Computed properties of ZnPbHg6Te8 (Pm)

This crystal was modelled from CdHg3Se4 (Pmn21) by replacing 50% of the Cd by Pb in an ordered pattern, then replacing Cd by Zn, then replacing Se by Te.

We optimised the atoms and lattice with plane-wave PBEsol in VASP, keeping the symmetry. We then ran r2SCAN (GPAW) on the result. For comparison we relaxed it with the machine-learned potential PET-OMAD-S.

Computing times, on virtual CPUs of a shared Intel Xeon server
Method | k-points | One run
PBEsol (VASP) | 4×4×5 | not given
r2SCAN (GPAW) | 4×4×5 | 50 min on 8 CPUs
HSE06 (VASP) | 4×4×6 | not given
PET-OMAD-S | n/a | under 1 s on 1 CPU
One run is the wall time to compute the 16-atom cell from scratch, at fixed geometry with those k-points, plus any analysis of its bands, orbitals and charges, which differs between methods. HSE06 (VASP) takes its exact exchange from every second k-point along each axis.

The density of states is a broadened average over interpolated bands, and can be 20% or more from the value at the Fermi level itself.

Property | PBEsol | PET-OMAD-S | r2SCAN
Formation energy (eV/atom) | −0.141 | −0.148 | n/a
Volume per atom (Å³) | 34.90 | 34.93 | n/a
Density of states within 0.4 eV of E_F (states/eV per atom) | 0.14 | n/a | 0.10

It has no band gap in PBEsol, and the states at the Fermi level are mainly Te p. Local-orbital PBEsol in the program SIESTA has no result, as its relaxation didn't settle in 14 steps.

At 0 K, PET-OMAD-S finds almost no stiffness against one strain.

The crystal is monoclinic (Pm). Its primitive cell in fractional coordinates:
a, b, c = 9.238, 8.011, 7.546 Å; α, β, γ = 89.57°, 90°, 90°
Te 0 0.7795 0.3649
Te 0.5 0.1485 0.875
Te 0 0.1797 0.9119
Te 0.5 0.8403 0.3497
Te 0.2644 0.3441 0.3737
Te 0.2635 0.6795 0.8801
Te 0.7356 0.3441 0.3737
Te 0.7365 0.6795 0.8801
Pb 0 0.1464 0.5003
Zn 0.5 0.8352 0.9962
Hg 0 0.836 0.9962
Hg 0.5 0.1604 0.4994
Hg 0.267 0.6713 0.5081
Hg 0.2653 0.342 0.9998
Hg 0.733 0.6713 0.5081
Hg 0.7347 0.342 0.9998